Relaxed structures: CoNiCu

Films of CoNiCu with (100) faces were cut to different thicknesses. Each has the bulk's composition, and bare surfaces. The in-plane lattice was held at the bulk's, and all atoms relaxed.

The (100) surface of CoNiCu (P4/nmm), 3.7 Å film, spin-polarized, relaxed in PBEsol:
9
Lattice="2.4718 0 0 0 10.476 0 0 0 15.4719" pbc="T T F"
Cu 0 6.154 6.532
Ni 0 2.538 6.588
Co 0 9.625 6.614
Co 1.236 0.839 7.736
Cu 1.236 4.358 7.736
Ni 1.236 7.908 7.736
Ni 0 2.538 8.884
Cu 0 6.154 8.939
Co 0 9.625 8.858

The (100) surface of CoNiCu (P4/nmm), 4.9 Å film, spin-polarized, relaxed in PBEsol:
12
Lattice="2.4718 0 0 0 10.476 0 0 0 16.7078" pbc="T T F"
Ni 0 2.524 6.552
Cu 0 6.195 6.573
Co 0 9.593 6.67
Cu 1.236 4.357 7.623
Co 1.236 0.853 7.698
Ni 1.236 7.896 7.76
Ni 0 2.58 8.948
Co 0 9.623 9.01
Cu 0 6.119 9.085
Co 1.236 0.882 10.038
Cu 1.236 4.281 10.135
Ni 1.236 7.952 10.156

The (100) surface of CoNiCu (P4/nmm), 6.2 Å film, spin-polarized, relaxed in PBEsol:
15
Lattice="2.4718 0 0 0 10.476 0 0 0 17.9438" pbc="T T F"
Cu 0 6.169 6.52
Ni 0 2.489 6.599
Co 0 9.668 6.641
Cu 1.236 4.348 7.642
Ni 1.236 7.911 7.681
Co 1.236 0.853 7.766
Ni 0 2.613 8.972
Cu 0 6.127 8.972
Co 0 9.551 8.972
Co 1.236 0.853 10.178
Cu 1.236 4.348 10.302
Ni 1.236 7.911 10.262
Ni 0 2.489 11.344
Co 0 9.668 11.303
Cu 0 6.169 11.424
